Relaxed structures: MgZn2O3

In MgZn2O3, one Zn atom in 12 (site 2 of 4) was replaced by Li, Ni or In. All runs used one cell of 36 atoms, in which the atoms and the lattice relaxed.

Li substituting for Zn (site 2 of 4) in MgZn2O3 (Cm), 1 in 12, relaxed in PBE (Quantum ESPRESSO):
36
Lattice="1.9278 0 -7.4931 -5.9449 4.9111 -0.0213 5.9449 4.9111 0.0213" pbc="T T T"
Zn 5.158 3.288 -7.118
Zn -0.834 4.911 -7.109
Zn 5.158 6.534 -7.118
Mg 2.364 1.634 -6.637
Mg 2.369 4.911 -6.626
Mg 2.364 8.188 -6.637
O 2.278 3.271 -5.525
O -3.668 4.911 -5.549
O 2.278 6.551 -5.525
O -0.475 1.636 -5.143
O -0.475 4.911 -5.131
O -0.475 8.186 -5.143
Zn 0.526 3.267 -4.566
Zn 0.526 6.555 -4.566
Zn 6.465 4.911 -4.499
Zn -2.246 4.911 -4.163
Zn 3.72 3.305 -4.13
Zn 3.72 6.517 -4.13
O -2.352 3.269 -3.036
O 3.593 4.911 -3.025
O -2.352 6.553 -3.036
O 0.866 3.281 -2.613
O -5.065 4.911 -2.639
O 0.866 6.541 -2.613
Mg 1.808 1.621 -2.075
Mg 1.863 4.911 -2.083
Mg 1.808 8.201 -2.075
Zn -0.904 3.242 -1.668
Li 5.056 4.911 -1.688
Zn -0.904 6.581 -1.668
O -0.962 1.65 -0.531
O -0.979 4.911 -0.54
O -0.962 8.172 -0.531
O -3.761 3.267 -0.137
O 2.17 4.911 -0.116
O -3.761 6.555 -0.137

Ni substituting for Zn (site 2 of 4) in MgZn2O3 (Cm), 1 in 12, spin-polarized, relaxed in PBE (Quantum ESPRESSO):
36
Lattice="1.9106 0 -7.4975 -5.9556 4.9293 -0.0377 5.9556 4.9293 0.0377" pbc="T T T"
Zn 5.122 3.295 -7.083
Zn -0.836 4.929 -7.11
Zn 5.122 6.563 -7.083
Mg 2.372 1.627 -6.624
Mg 2.364 4.929 -6.639
Mg 2.372 8.231 -6.624
O 2.271 3.281 -5.553
O 2.271 6.577 -5.553
O -3.682 4.929 -5.547
O -0.478 1.642 -5.145
O -0.478 4.929 -5.134
O -0.478 8.216 -5.145
Zn 0.519 3.283 -4.576
Zn 0.519 6.575 -4.576
Zn 6.459 4.929 -4.515
Zn 3.703 3.277 -4.159
Zn -2.239 4.929 -4.166
Zn 3.703 6.582 -4.159
O 3.559 4.929 -3.059
O -2.379 3.282 -3.035
O -2.379 6.576 -3.035
O 0.862 3.281 -2.613
O -5.123 4.929 -2.62
O 0.862 6.577 -2.613
Mg 1.813 1.64 -2.058
Mg 1.821 4.929 -2.09
Mg 1.813 8.219 -2.058
Zn -0.915 3.271 -1.682
Ni 5.006 4.929 -1.655
Zn -0.915 6.587 -1.682
O -0.941 1.616 -0.533
O -0.964 4.929 -0.545
O -0.941 8.242 -0.533
O -3.756 3.283 -0.146
O 2.19 4.929 -0.133
O -3.756 6.575 -0.146

In substituting for Zn (site 2 of 4) in MgZn2O3 (Cm), 1 in 12, relaxed in PBE (Quantum ESPRESSO):
36
Lattice="1.9667 0 -7.5446 -6.0211 4.9752 -0.0102 6.0211 4.9752 0.0102" pbc="T T T"
Zn 5.149 3.295 -7.097
Zn -0.82 4.975 -7.147
Zn 5.149 6.655 -7.097
Mg 2.438 1.672 -6.652
Mg 2.417 4.975 -6.676
Mg 2.438 8.279 -6.652
O 2.318 3.323 -5.581
O -3.687 4.975 -5.6
O 2.318 6.628 -5.581
O -0.456 4.975 -5.162
O -0.462 1.655 -5.142
O -0.462 8.295 -5.142
Zn 0.545 3.32 -4.605
Zn 6.585 4.975 -4.646
Zn 0.545 6.631 -4.605
Zn 3.766 3.287 -4.215
Zn -2.231 4.975 -4.202
Zn 3.766 6.663 -4.215
O -2.362 3.316 -3.059
O 3.548 4.975 -3.091
O -2.362 6.634 -3.059
O -5.062 4.975 -2.661
O 0.886 3.3 -2.625
O 0.886 6.651 -2.625
Mg 1.914 1.682 -2.101
Mg 1.797 4.975 -2.095
Mg 1.914 8.269 -2.101
Zn -0.899 3.356 -1.701
In 5.092 4.975 -1.676
Zn -0.899 6.595 -1.701
O -1.002 1.725 -0.476
O -0.98 4.975 -0.529
O -1.002 8.226 -0.476
O -3.83 3.326 -0.137
O 2.213 4.975 -0.135
O -3.83 6.624 -0.137
